Relaxed structures: BaSr2Hf3O9

One point defect at a time was put into BaSr2Hf3O9: Sr vacancy; Ba-on-Sr antisite; Hf vacancy (site 1 of 2). The perfect cell has 30 atoms. Its lattice was held, and the atoms relaxed.

A neutral Sr vacancy in BaSr2Hf3O9 (P4/mmm), 30-atom cell, spin-polarized, relaxed in PBEsol (VASP):
{"group": "I4mm", "cell": {"a": 5.82, "c": 24.691}, "sites": [["Ba", "2a", 0, 0, 0.0839], ["Ba", "2a", 0, 0, 0.5811], ["Hf", "4b", 0, 0.5, 0.1676], ["Hf", "4b", 0, 0.5, 0.3299], ["Hf", "4b", 0, 0.5, 0.4968], ["O", "4b", 0, 0.5, 0.0809], ["O", "4b", 0, 0.5, 0.2489], ["O", "4b", 0, 0.5, 0.4147], ["O", "8c", 0.2411, 0.2411, 0.663], ["O", "8c", 0.2433, 0.2433, 0.8381], ["O", "8c", 0.2496, 0.2496, 0.9955], ["Sr", "2a", 0, 0, 0.4087], ["Sr", "2a", 0, 0, 0.7458], ["Sr", "2a", 0, 0, 0.9116]]}

A neutral Ba-on-Sr antisite in BaSr2Hf3O9 (P4/mmm), 30-atom cell, relaxed in PBEsol (VASP):
{"group": "I4mm", "cell": {"a": 5.82, "c": 24.691}, "sites": [["Ba", "2a", 0, 0, 0.0807], ["Ba", "2a", 0, 0, 0.2491], ["Ba", "2a", 0, 0, 0.5813], ["Hf", "4b", 0, 0.5, 0.1655], ["Hf", "4b", 0, 0.5, 0.3322], ["Hf", "4b", 0, 0.5, 0.4967], ["O", "4b", 0, 0.5, 0.0812], ["O", "4b", 0, 0.5, 0.2487], ["O", "4b", 0, 0.5, 0.4145], ["O", "8c", 0.2481, 0.2481, 0.8328], ["O", "8c", 0.2482, 0.2482, 0.6661], ["O", "8c", 0.2497, 0.2497, 0.4956], ["Sr", "2a", 0, 0, 0.4153], ["Sr", "2a", 0, 0, 0.7485], ["Sr", "2a", 0, 0, 0.9134]]}

A neutral Hf vacancy (site 1 of 2) in BaSr2Hf3O9 (P4/mmm), 30-atom cell, spin-polarized, relaxed in PBEsol (VASP):
29
Lattice="-4.1154 4.1154 0 -4.1154 -4.1154 0 4.1154 0 12.3457" pbc="T T T"
O 0 0 1.921
O -4.115 0 2.007
Ba -2.058 -2.058 2.163
Ba -2.058 2.058 2.163
Hf -4.115 0 4.111
O -4.115 -1.998 4.194
O -6.113 0 4.194
O -2.118 0 4.194
O -4.115 1.998 4.194
Sr -2.058 -2.058 5.916
Sr -2.058 2.058 5.916
O -4.115 0 6.165
O 0 0 6.152
O 0 -2.058 8.234
Hf -4.115 0 8.184
O -2.058 0 8.234
Hf 0 0 8.156
O 2.058 0 8.234
O 0 2.058 8.234
Sr -2.058 -2.058 10.229
O -4.115 0 10.218
O 0 0 10.216
Sr -2.058 2.058 10.229
O 0 -2.051 12.18
O -2.051 0 12.18
O 2.051 0 12.18
O 0 2.051 12.18
Hf -4.115 0 12.286
Hf 0 0 12.269
